Orthorhombic Hf3FeCu from first principles

Hf3FeCu was derived from Zr3FeCu (C2/m) by replacing Zr by Hf.

r2SCAN: meta-GGA DFT (VASP), gave the structure
PBEsol: plane-wave DFT (VASP), relaxed for itself
PET-OMat-S: machine-learned potential, relaxed for itself
SOGGA: plane-wave DFT (VASP), at the r2SCAN geometry

Computing times, on virtual CPUs of a shared Intel Xeon server
Method | k-points | One run
r2SCAN (VASP) | 7×7×7 | not given
r2SCAN (GPAW) | 7×7×7 | 12 min on 8 CPUs
PBEsol (VASP) | 7×7×7 | not given
SOGGA (VASP) | 7×7×7 | not given
PET-OMat-S | n/a | under 1 s on 1 CPU
One run is the wall time to compute the 10-atom cell from scratch, at fixed geometry with those k-points, plus any analysis of its bands, orbitals and charges, which differs between methods.

The properties listed below are for a state with no moment on Fe. SOGGA is a GGA for solids, which keeps the gradient expansion to second order. The density of states is a broadened average over interpolated bands, and can be 20% or more from the value at the Fermi level itself.

The crystal is orthorhombic (Fmmm). Its primitive cell in extended XYZ format, in Å:
10
Lattice="4.3787 -2.8055 -0.1151 4.3787 2.8055 -0.1151 -4.1892 0 7.3202" pbc="T T T"
Fe 4.379 -1.403 -0.115
Fe 4.379 1.403 -0.115
Cu 2.284 -1.144 3.545
Cu 2.284 1.144 3.545
Hf -0.586 0 2.031
Hf 5.154 0 5.059
Hf -0.502 0 5.207
Hf 5.07 0 1.883
Hf 2.21 0 0.716
Hf 2.358 0 6.374

Formation energy (eV/atom): r2SCAN gives −0.029, PBEsol gives −0.152, PET-OMat-S gives −0.137
Volume per atom (Å³): r2SCAN gives 17.71, PBEsol gives 17.35, PET-OMat-S gives 18.22
Bulk modulus (GPa): PET-OMat-S gives 112
Density of states at E_F (states/eV per atom): r2SCAN gives 0.83, PBEsol gives 0.90, SOGGA gives 0.90

It has no band gap in r2SCAN.

At 0 K, PET-OMat-S finds no imaginary vibration in a supercell of 80 atoms.